Relaxed structures: AuGa4

In AuGa4, every Au atom was replaced by Ni, Zn or Ag. Each began in the structure of AuGa4, and the atoms and the lattice relaxed within its symmetry.

ZnGa4 (Ccce), held on the lattice of AuGa4, relaxed in PBEsol (GPAW):
{"group": "Ccce", "origin": 2, "cell": {"a": 5.532, "b": 11.68, "c": 5.675}, "sites": [["Ga", "16i", 0.1777, 0.1083, 0.0672], ["Zn", "4b", 0, 0.25, 0.75]]}
